Computed properties of InAsNP (R3m)

InAsNP was modelled from InGaNP (R3m; itself made from GaN by substitution) by replacing Ga by As.

VASP relaxed the cell in PBEsol, with PBE PAW potentials (N, P, As, In_d), a 520 eV cutoff, Gaussian smearing of 0.1 eV. A copy was also relaxed with the machine-learned potential SevenNet-l3i5.

Computing times, on virtual CPUs of a shared server
Method | k-points | One run
PBEsol (VASP) | 12×12×12 | 2.6 min on 1 CPU
SevenNet-l3i5 | n/a | under 1 s on 1 CPU
One run is the wall time to compute the 4-atom cell from scratch, at fixed geometry with those k-points, plus any analysis of its bands, orbitals and charges, which differs between methods.

A machine-learned potential finds that this structure, once disturbed, distorts and gains at least 164 meV per atom. The formation energy's elemental references include orthorhombic P. In PBEsol, the conduction edge lies off the points of symmetry and was only roughly located, which at times puts the electron mass 10% or more off. In PBEsol, the valence edge lies off the points of symmetry and was only roughly located, which at times puts the hole mass 10% or more off.

Property | PBEsol | SevenNet-l3i5
Band gap (eV) | 0.39 | n/a
Formation energy (eV/atom) | 0.391 | 0.478
Volume per atom (Å³) | 18.91 | 19.53
Harmonic-mean electron mass (m_e) | 0.431 | n/a
Harmonic-mean hole mass (m_e) | 0.23 | n/a

In PBEsol the gap is indirect; the valence edge is mainly N p.

At 0 K, SevenNet-l3i5 finds it unstable, with imaginary vibration at the zone centre (down to 295i cm⁻¹). In PBEsol it is unstable against its elements.

The crystal is trigonal (R3m). Its primitive cell in extended XYZ format, in Å:
4
Lattice="1.9673 3.4075 0 -1.9673 3.4075 0 0 -2.2717 5.643" pbc="T T T"
N 0 0 2.34
P 0 2.272 4.836
As 0 2.272 2.524
In 0 0 0.175

In has 1 N at 2.17 and 3 P at 2.47 Å; As has 3 N at 2.28 and 1 P at 2.31 Å.